Relaxed structures: Ti2Co2NiSi4

Biaxial strain was applied to Ti2Co2NiSi4 in the (11-20) plane. Positive strain is tensile. The atoms and the rest of the lattice relaxed, so that the only stress is the imposed one.

Ti2Co2NiSi4 (P3m1), -1.5% biaxial strain in the (11-20) plane, relaxed in PBEsol (VASP):
{"group": "Cm", "cell": {"a": 6.387, "b": 3.806, "c": 9.986, "beta": 90.0}, "sites": [["Co", "2a", 0.167, 0.5, 0.6659], ["Co", "2a", 0.4987, 0.5, 0.0068], ["Ni", "2a", 0.3344, 0, 0.3251], ["Si", "2a", 0.1624, 0.5, 0.9269], ["Si", "2a", 0.1711, 0.5, 0.4102], ["Si", "2a", 0.3351, 0, 0.0891], ["Si", "2a", 0.4979, 0.5, 0.236], ["Ti", "2a", 0.0001, 0, 0.7684], ["Ti", "2a", 0.3333, 0, 0.5716]]}

Ti2Co2NiSi4 (P3m1), -0.75% biaxial strain in the (11-20) plane, relaxed in PBEsol (VASP):
{"group": "Cm", "cell": {"a": 6.435, "b": 3.773, "c": 10.062, "beta": 90.0}, "sites": [["Co", "2a", 0.1669, 0.5, 0.6658], ["Co", "2a", 0.4996, 0.5, 0.0068], ["Ni", "2a", 0.3336, 0, 0.3251], ["Si", "2a", 0.1647, 0.5, 0.9273], ["Si", "2a", 0.1687, 0.5, 0.41], ["Si", "2a", 0.3344, 0, 0.0901], ["Si", "2a", 0.4987, 0.5, 0.235], ["Ti", "2a", 0.0002, 0, 0.7687], ["Ti", "2a", 0.3332, 0, 0.5713]]}

Ti2Co2NiSi4 (P3m1), +0.75% biaxial strain in the (11-20) plane, relaxed in PBEsol (VASP):
{"group": "Cm", "cell": {"a": 6.533, "b": 3.715, "c": 10.214, "beta": 90.0}, "sites": [["Co", "2a", 0.3335, 0, 0.3342], ["Co", "2a", 0.4996, 0.5, 0.9928], ["Ni", "2a", 0.1669, 0.5, 0.6753], ["Si", "2a", 0.1677, 0.5, 0.909], ["Si", "2a", 0.3314, 0, 0.0722], ["Si", "2a", 0.3353, 0, 0.5903], ["Si", "2a", 0.4987, 0.5, 0.7662], ["Ti", "2a", 0.0003, 0, 0.2309], ["Ti", "2a", 0.1664, 0.5, 0.4292]]}

Ti2Co2NiSi4 (P3m1), +1.5% biaxial strain in the (11-20) plane, relaxed in PBEsol (VASP):
{"group": "Cm", "cell": {"a": 6.581, "b": 3.688, "c": 10.29, "beta": 90.0}, "sites": [["Co", "2a", 0.3337, 0, 0.3341], ["Co", "2a", 0.4995, 0.5, 0.9925], ["Ni", "2a", 0.167, 0.5, 0.6756], ["Si", "2a", 0.169, 0.5, 0.9086], ["Si", "2a", 0.3295, 0, 0.072], ["Si", "2a", 0.3373, 0, 0.5904], ["Si", "2a", 0.4972, 0.5, 0.7667], ["Ti", "2a", 0.0008, 0, 0.2307], ["Ti", "2a", 0.166, 0.5, 0.4294]]}

Ti2Co2NiSi4 (P3m1), +1.5% biaxial strain in the (11-20) plane, other dimensions held, relaxed in PBEsol (VASP):
{"group": "Cm", "cell": {"a": 6.581, "b": 3.743, "c": 10.29, "beta": 90.0}, "sites": [["Co", "2a", 0.3336, 0, 0.3342], ["Co", "2a", 0.4996, 0.5, 0.9927], ["Ni", "2a", 0.1669, 0.5, 0.6754], ["Si", "2a", 0.1676, 0.5, 0.9091], ["Si", "2a", 0.3315, 0, 0.0719], ["Si", "2a", 0.3353, 0, 0.5904], ["Si", "2a", 0.4988, 0.5, 0.7665], ["Ti", "2a", 0.0003, 0, 0.2308], ["Ti", "2a", 0.1665, 0.5, 0.429]]}
